Relaxed structures: Ga4N3Cl3

In a sheet of Ga4N3Cl3, every Ga atom was replaced by Al or In. Each began in the structure of Ga4N3Cl3, and the atoms and the in-plane lattice relaxed within its symmetry.

A sheet of Ga4N3Cl3, relaxed in PBE (CP2K):
10
Lattice="-1.6545 -8.2205 0 3.3091 0 0 0 0 18.6339" pbc="T T F"
Cl 1.655 -6.719 6.452
Cl 1.655 -1.72 6.54
Ga 0 -0.381 7.49
N 0 -0.466 9.378
Ga 1.655 -6.84 10.15
N 0 -5.966 10.127
Ga 0 -4.099 10.143
N 1.655 -3.214 10.072
Ga 1.655 -1.348 10.156
Cl 1.655 -0.343 12.16

A sheet of Al4N3Cl3, relaxed in LDA (VASP):
10
Lattice="-1.5832 -7.7856 0 3.1664 0 0 0 0 18.2862" pbc="T T F"
Cl 1.583 -1.324 6.336
Cl 1.583 -6.002 6.653
Al 0 -0.156 7.398
N 0 -0.504 9.159
N 1.583 -3.154 9.704
Al 0 -4.021 9.808
Al 1.583 -1.373 9.794
N 0 -5.789 10.064
Al 1.583 -6.644 10.159
Cl 1.583 -0.482 11.82

A sheet of Al4N3Cl3, relaxed in PBE (CP2K):
10
Lattice="-1.6077 -7.9036 0 3.2154 0 0 0 0 18.2862" pbc="T T F"
Cl 1.608 -6.365 6.415
Cl 1.608 -1.596 6.417
Al 0 -0.323 7.373
N 0 -0.458 9.184
N 1.608 -3.107 9.82
Al 0 -3.968 9.883
Al 1.608 -1.306 9.914
Al 1.608 -6.611 10.01
N 0 -5.772 9.966
Cl 1.608 -0.391 11.913

A sheet of In4N3Cl3, unstable to distortion according to a learned potential, relaxed in LDA (VASP):
10
Lattice="-1.7121 -8.699 0 3.4241 0 0 0 0 19.0412" pbc="T T F"
Cl 1.712 -6.14 7.002
Cl 1.712 -0.809 6.972
In 1.712 -8.16 8.306
In 0 -5.145 9.256
N 1.712 -4.091 9.609
N 0 -7.2 9.747
In 1.712 -2.098 9.732
N 0 -0.937 9.926
In 1.712 -7.831 11.093
Cl 0 -7.892 12.95

A sheet of In4N3Cl3, unstable to distortion according to a learned potential, relaxed in PBE (CP2K):
10
Lattice="-1.7648 -8.9006 0 3.5297 0 0 0 0 19.0412" pbc="T T F"
Cl 1.765 -0.763 6.832
Cl 1.765 -6.246 6.956
In 1.765 -8.34 8.219
In 0 -5.243 9.352
In 1.765 -2.141 9.734
N 0 -7.359 9.773
N 1.765 -4.189 9.755
N 0 -0.954 9.863
In 1.765 -8.029 11.108
Cl 0 -8.205 13.003

A sheet of Al4N3Cl3, held on the lattice of Ga4N3Cl3, relaxed in LDA (VASP):
10
Lattice="-1.6132 -8.04 0 3.2264 0 0 0 0 18.6339" pbc="T T F"
Cl 1.613 -1.586 6.642
Cl 1.613 -6.516 6.687
Al 0 -0.348 7.59
N 0 -0.482 9.385
Al 0 -4.047 10.032
N 1.613 -3.161 9.993
Al 1.613 -6.731 10.15
N 0 -5.866 10.092
Al 1.613 -1.344 10.08
Cl 1.613 -0.332 12.017

A sheet of Al4N3Cl3, held on the lattice of Ga4N3Cl3, relaxed in PBE (CP2K):
10
Lattice="-1.6552 -8.222 0 3.3103 0 0 0 0 18.6339" pbc="T T F"
Cl 1.655 -6.782 6.592
Cl 1.655 -1.671 6.661
Al 0 -0.408 7.588
N 0 -0.451 9.406
N 0 -5.944 10.047
Al 0 -4.086 10.047
N 1.655 -3.198 10.013
Al 1.655 -6.798 10.052
Al 1.655 -1.349 10.148
Cl 1.655 -0.413 12.113
